Relaxed structures: SnPbSi2Ge4

Biaxial strain was applied to SnPbSi2Ge4 in the (001) plane. Positive strain is tensile. The atoms and the rest of the lattice relaxed, so that the only stress is the imposed one.

SnPbSi2Ge4 (I-4), relaxed in LDA (CP2K):
{"group": "I-4", "cell": {"a": 5.779, "c": 11.468}, "sites": [["Ge", "8g", 0.2145, 0.7535, 0.1263], ["Pb", "2b", 0, 0, 0.5], ["Si", "2a", 0, 0, 0], ["Si", "2c", 0, 0.5, 0.25], ["Sn", "2d", 0, 0.5, 0.75]]}

SnPbSi2Ge4 (I-4), -2% biaxial strain in the (001) plane, relaxed in r2SCAN (VASP):
{"group": "I-4", "cell": {"a": 5.766, "c": 11.823}, "sites": [["Ge", "8g", 0.2106, 0.7549, 0.1269], ["Pb", "2b", 0, 0, 0.5], ["Si", "2a", 0, 0, 0], ["Si", "2c", 0, 0.5, 0.25], ["Sn", "2d", 0, 0.5, 0.75]]}

SnPbSi2Ge4 (I-4), -2% biaxial strain in the (001) plane, relaxed in PBE (GPAW):
{"group": "I-4", "cell": {"a": 5.842, "c": 11.986}, "sites": [["Ge", "8g", 0.2113, 0.7548, 0.1268], ["Pb", "2b", 0, 0, 0.5], ["Si", "2a", 0, 0, 0], ["Si", "2c", 0, 0.5, 0.25], ["Sn", "2d", 0, 0.5, 0.75]]}

SnPbSi2Ge4 (I-4), -2% biaxial strain in the (001) plane, relaxed in PBEsol (VASP):
{"group": "I-4", "cell": {"a": 5.774, "c": 11.877}, "sites": [["Ge", "8g", 0.2104, 0.7552, 0.127], ["Pb", "2b", 0, 0, 0.5], ["Si", "2a", 0, 0, 0], ["Si", "2c", 0, 0.5, 0.25], ["Sn", "2d", 0, 0.5, 0.75]]}

SnPbSi2Ge4 (I-4), -2% biaxial strain in the (001) plane, relaxed in LDA (CP2K):
{"group": "I-4", "cell": {"a": 5.664, "c": 11.65}, "sites": [["Ge", "8g", 0.2142, 0.7535, 0.1263], ["Pb", "2b", 0, 0, 0.5], ["Si", "2a", 0, 0, 0], ["Si", "2c", 0, 0.5, 0.25], ["Sn", "2d", 0, 0.5, 0.75]]}

SnPbSi2Ge4 (I-4), -1% biaxial strain in the (001) plane, relaxed in r2SCAN (VASP):
{"group": "I-4", "cell": {"a": 5.825, "c": 11.73}, "sites": [["Ge", "8g", 0.2108, 0.7549, 0.1269], ["Pb", "2b", 0, 0, 0.5], ["Si", "2a", 0, 0, 0], ["Si", "2c", 0, 0.5, 0.25], ["Sn", "2d", 0, 0.5, 0.75]]}

SnPbSi2Ge4 (I-4), -1% biaxial strain in the (001) plane, relaxed in PBE (GPAW):
{"group": "I-4", "cell": {"a": 5.901, "c": 11.891}, "sites": [["Ge", "8g", 0.2115, 0.7548, 0.1268], ["Pb", "2b", 0, 0, 0.5], ["Si", "2a", 0, 0, 0], ["Si", "2c", 0, 0.5, 0.25], ["Sn", "2d", 0, 0.5, 0.75]]}

SnPbSi2Ge4 (I-4), -1% biaxial strain in the (001) plane, relaxed in PBEsol (VASP):
{"group": "I-4", "cell": {"a": 5.833, "c": 11.779}, "sites": [["Ge", "8g", 0.2107, 0.7552, 0.127], ["Pb", "2b", 0, 0, 0.5], ["Si", "2a", 0, 0, 0], ["Si", "2c", 0, 0.5, 0.25], ["Sn", "2d", 0, 0.5, 0.75]]}

SnPbSi2Ge4 (I-4), -1% biaxial strain in the (001) plane, relaxed in LDA (CP2K):
{"group": "I-4", "cell": {"a": 5.722, "c": 11.559}, "sites": [["Ge", "8g", 0.2144, 0.7535, 0.1263], ["Pb", "2b", 0, 0, 0.5], ["Si", "2a", 0, 0, 0], ["Si", "2c", 0, 0.5, 0.25], ["Sn", "2d", 0, 0.5, 0.75]]}

SnPbSi2Ge4 (I-4), +1% biaxial strain in the (001) plane, relaxed in r2SCAN (VASP):
{"group": "I-4", "cell": {"a": 5.943, "c": 11.541}, "sites": [["Ge", "8g", 0.2111, 0.7549, 0.1269], ["Pb", "2b", 0, 0, 0.5], ["Si", "2a", 0, 0, 0], ["Si", "2c", 0, 0.5, 0.25], ["Sn", "2d", 0, 0.5, 0.75]]}

SnPbSi2Ge4 (I-4), +1% biaxial strain in the (001) plane, relaxed in PBE (GPAW):
{"group": "I-4", "cell": {"a": 6.02, "c": 11.69}, "sites": [["Ge", "8g", 0.2118, 0.7547, 0.1268], ["Pb", "2b", 0, 0, 0.5], ["Si", "2a", 0, 0, 0], ["Si", "2c", 0, 0.5, 0.25], ["Sn", "2d", 0, 0.5, 0.75]]}

SnPbSi2Ge4 (I-4), +1% biaxial strain in the (001) plane, relaxed in PBEsol (VASP):
{"group": "I-4", "cell": {"a": 5.951, "c": 11.564}, "sites": [["Ge", "8g", 0.2112, 0.7551, 0.127], ["Pb", "2b", 0, 0, 0.5], ["Si", "2a", 0, 0, 0], ["Si", "2c", 0, 0.5, 0.25], ["Sn", "2d", 0, 0.5, 0.75]]}

SnPbSi2Ge4 (I-4), +1% biaxial strain in the (001) plane, relaxed in LDA (CP2K):
{"group": "I-4", "cell": {"a": 5.837, "c": 11.377}, "sites": [["Ge", "8g", 0.2147, 0.7535, 0.1264], ["Pb", "2b", 0, 0, 0.5], ["Si", "2a", 0, 0, 0], ["Si", "2c", 0, 0.5, 0.25], ["Sn", "2d", 0, 0.5, 0.75]]}

SnPbSi2Ge4 (I-4), +2% biaxial strain in the (001) plane, relaxed in r2SCAN (VASP):
{"group": "I-4", "cell": {"a": 6.002, "c": 11.451}, "sites": [["Ge", "8g", 0.2113, 0.7549, 0.1268], ["Pb", "2b", 0, 0, 0.5], ["Si", "2a", 0, 0, 0], ["Si", "2c", 0, 0.5, 0.25], ["Sn", "2d", 0, 0.5, 0.75]]}

SnPbSi2Ge4 (I-4), +2% biaxial strain in the (001) plane, relaxed in PBE (GPAW):
{"group": "I-4", "cell": {"a": 6.08, "c": 11.593}, "sites": [["Ge", "8g", 0.2118, 0.7547, 0.1268], ["Pb", "2b", 0, 0, 0.5], ["Si", "2a", 0, 0, 0], ["Si", "2c", 0, 0.5, 0.25], ["Sn", "2d", 0, 0.5, 0.75]]}

SnPbSi2Ge4 (I-4), +2% biaxial strain in the (001) plane, relaxed in PBEsol (VASP):
{"group": "I-4", "cell": {"a": 6.01, "c": 11.458}, "sites": [["Ge", "8g", 0.2114, 0.7551, 0.127], ["Pb", "2b", 0, 0, 0.5], ["Si", "2a", 0, 0, 0], ["Si", "2c", 0, 0.5, 0.25], ["Sn", "2d", 0, 0.5, 0.75]]}

SnPbSi2Ge4 (I-4), +2% biaxial strain in the (001) plane, relaxed in LDA (CP2K):
{"group": "I-4", "cell": {"a": 5.895, "c": 11.284}, "sites": [["Ge", "8g", 0.2148, 0.7535, 0.1263], ["Pb", "2b", 0, 0, 0.5], ["Si", "2a", 0, 0, 0], ["Si", "2c", 0, 0.5, 0.25], ["Sn", "2d", 0, 0.5, 0.75]]}

SnPbSi2Ge4 (I-4), +2% biaxial strain in the (001) plane, other dimensions held, relaxed in r2SCAN (VASP):
{"group": "I-4", "cell": {"a": 6.002, "c": 11.639}, "sites": [["Ge", "8g", 0.2114, 0.7549, 0.1268], ["Pb", "2b", 0, 0, 0.5], ["Si", "2a", 0, 0, 0], ["Si", "2c", 0, 0.5, 0.25], ["Sn", "2d", 0, 0.5, 0.75]]}

SnPbSi2Ge4 (I-4), +2% biaxial strain in the (001) plane, other dimensions held, relaxed in PBE (GPAW):
{"group": "I-4", "cell": {"a": 6.08, "c": 11.788}, "sites": [["Ge", "8g", 0.2118, 0.7548, 0.1268], ["Pb", "2b", 0, 0, 0.5], ["Si", "2a", 0, 0, 0], ["Si", "2c", 0, 0.5, 0.25], ["Sn", "2d", 0, 0.5, 0.75]]}

SnPbSi2Ge4 (I-4), +2% biaxial strain in the (001) plane, other dimensions held, relaxed in PBEsol (VASP):
{"group": "I-4", "cell": {"a": 6.01, "c": 11.677}, "sites": [["Ge", "8g", 0.2114, 0.7551, 0.1269], ["Pb", "2b", 0, 0, 0.5], ["Si", "2a", 0, 0, 0], ["Si", "2c", 0, 0.5, 0.25], ["Sn", "2d", 0, 0.5, 0.75]]}

SnPbSi2Ge4 (I-4), +2% biaxial strain in the (001) plane, other dimensions held, relaxed in LDA (CP2K):
{"group": "I-4", "cell": {"a": 5.895, "c": 11.469}, "sites": [["Ge", "8g", 0.2148, 0.7535, 0.1263], ["Pb", "2b", 0, 0, 0.5], ["Si", "2a", 0, 0, 0], ["Si", "2c", 0, 0.5, 0.25], ["Sn", "2d", 0, 0.5, 0.75]]}
